Relaxed structures: Na5MnO5

In Na5MnO5, the spins of the Mn atoms were started parallel, alternating in sign from one plane of Mn to the next, or absent. Indices refer to the conventional cell of the ordered crystal (C2/c). The atoms, the lattice and the sizes of the moments relaxed in each state.

Na5MnO5 (C2/c), spins ferromagnetic, relaxed in PBEsol (VASP):
{"group": "C2/c", "cell": {"a": 6.112, "b": 10.04, "c": 9.723, "beta": 107.35}, "sites": [["Mn", "4e", 0, 0.0975, 0.25], ["Na", "4e", 0, 0.3389, 0.75], ["Na", "8f", 0.175, 0.3898, 0.0524], ["Na", "8f", 0.188, 0.1584, 0.588], ["O", "4e", 0, 0.0762, 0.75], ["O", "8f", 0.1153, 0.1792, 0.1293], ["O", "8f", 0.203, 0.3952, 0.6063]]}

Na5MnO5 (C2/c), spins ferromagnetic, relaxed in PBE+U (SIESTA):
{"group": "C2/c", "cell": {"a": 6.208, "b": 10.277, "c": 9.867, "beta": 107.15}, "sites": [["Mn", "4e", 0, 0.0987, 0.25], ["Na", "4e", 0, 0.3446, 0.75], ["Na", "8f", 0.1745, 0.3912, 0.0551], ["Na", "8f", 0.1827, 0.1606, 0.5868], ["O", "4e", 0, 0.0743, 0.75], ["O", "8f", 0.1178, 0.1804, 0.1301], ["O", "8f", 0.2028, 0.3948, 0.6046]]}

Na5MnO5 (C2/c), spins alternating (001) planes, relaxed in PBEsol (VASP):
{"group": "C2/c", "cell": {"a": 6.111, "b": 10.045, "c": 9.72, "beta": 107.35}, "sites": [["Mn", "4e", 0, 0.0977, 0.25], ["Na", "4e", 0, 0.3388, 0.75], ["Na", "8f", 0.1752, 0.3899, 0.0523], ["Na", "8f", 0.1883, 0.1585, 0.5882], ["O", "4e", 0, 0.076, 0.75], ["O", "8f", 0.1151, 0.1795, 0.1293], ["O", "8f", 0.203, 0.3952, 0.6064]]}

Na5MnO5 (started in C2/c), spins alternating (001) planes, relaxed in PBE+U (SIESTA):
{"group": "C2", "cell": {"a": 6.208, "b": 10.279, "c": 9.865, "beta": 107.14}, "sites": [["Mn", "2a", 0, 0.0988, 0], ["Mn", "2b", 0, 0.9013, 0.5], ["Na", "2a", 0, 0.6547, 0], ["Na", "2b", 0, 0.3449, 0.5], ["Na", "4c", 0.1745, 0.6088, 0.3053], ["Na", "4c", 0.1746, 0.3912, 0.8051], ["Na", "4c", 0.1824, 0.1609, 0.3368], ["Na", "4c", 0.1825, 0.8392, 0.8369], ["O", "2a", 0, 0.9258, 0], ["O", "2b", 0, 0.0742, 0.5], ["O", "4c", 0.118, 0.8197, 0.3801], ["O", "4c", 0.118, 0.1804, 0.8802], ["O", "4c", 0.2028, 0.3948, 0.3545], ["O", "4c", 0.2029, 0.6052, 0.8545]]}

Na5MnO5 (C2/c), no spin, relaxed in PBEsol (VASP):
{"group": "C2/c", "cell": {"a": 6.088, "b": 10.045, "c": 9.692, "beta": 107.55}, "sites": [["Mn", "4e", 0, 0.0989, 0.25], ["Na", "4e", 0, 0.3345, 0.75], ["Na", "8f", 0.1778, 0.3903, 0.0511], ["Na", "8f", 0.1938, 0.1579, 0.5902], ["O", "4e", 0, 0.0753, 0.75], ["O", "8f", 0.1125, 0.1818, 0.1289], ["O", "8f", 0.202, 0.3954, 0.6073]]}

Na5MnO5 (C2/c), no spin, relaxed in PBE+U (SIESTA):
{"group": "C2/c", "cell": {"a": 6.262, "b": 10.007, "c": 9.992, "beta": 107.05}, "sites": [["Mn", "4e", 0, 0.101, 0.25], ["Na", "4e", 0, 0.3363, 0.75], ["Na", "8f", 0.1682, 0.3896, 0.0617], ["Na", "8f", 0.1741, 0.15, 0.582], ["O", "4e", 0, 0.0811, 0.75], ["O", "8f", 0.1177, 0.1678, 0.13], ["O", "8f", 0.1991, 0.3911, 0.6051]]}
